Rb2KAsCl3F3 (Fmm2)

This crystal was modelled from Rb2KInF6 (Fm-3m) by replacing In by Al, then replacing Al by As, then replacing 50% of the F by Cl in an ordered pattern.

r2SCAN: meta-GGA DFT (VASP), gave the structure
HSE06@PBE: hybrid DFT (GPAW), at the r2SCAN geometry
SevenNet-l3i5+D3(BJ): machine-learned potential, relaxed for itself

Computing times, on virtual CPUs of a shared Intel Xeon server
Method | k-points | One run
r2SCAN (VASP) | 5×5×5 | not given
r2SCAN (GPAW) | 5×5×5 | 11 min on 6 CPUs
SCAN (VASP) | 5×5×5 | not given
HSE06@PBE (GPAW) | 3×3×3 | 2.8 min on 4 CPUs
SevenNet-l3i5+D3(BJ) | n/a | under 1 s on 1 CPU
One run is the wall time to compute the 10-atom cell from scratch, at fixed geometry with those k-points, plus any analysis of its bands, orbitals and charges, which differs between methods.

The cell's proportions changed by 23% as it relaxed. A machine-learned potential finds that this structure, once disturbed, distorts and gains at least 24 meV per atom.

Property | r2SCAN | HSE06@PBE | SevenNet-l3i5+D3(BJ)
Band gap (eV) | 3.71 | 4.60 | n/a
Formation energy (eV/atom) | −2.165 | n/a | −2.114
Volume per atom (Å³) | 25.21 | n/a | 25.11
Harmonic-mean hole mass (m_e) | 3.71 | n/a | n/a

In r2SCAN the gap is indirect; the valence edge is mainly Cl p, F p and As s; the conduction edge is mainly As p. Local-orbital PBEsol+D3(BJ) in the program SIESTA disagrees on the volume per atom, giving 23.21 Å³.

At 0 K, SevenNet-l3i5+D3(BJ) finds it unstable, with imaginary vibration at the zone centre (down to 61i cm⁻¹).

The crystal is orthorhombic (Fmm2). Its primitive cell in fractional coordinates:
a, b, c = 7.544, 7.065, 6.811 Å; α, β, γ = 65.83°, 58.7°, 55.46°
F 0.819 0.181 0.2603
F 0.2603 0.7397 0.819
F 0.2047 0.7953 0.2047
Cl 0.2335 0.2315 0.7685
Cl 0.7561 0.2439 0.7561
Cl 0.7685 0.7665 0.2335
K 0.467 0.533 0.467
Rb 0.7351 0.7649 0.7351
Rb 0.2351 0.2649 0.2351
As 0.0208 0.9792 0.0208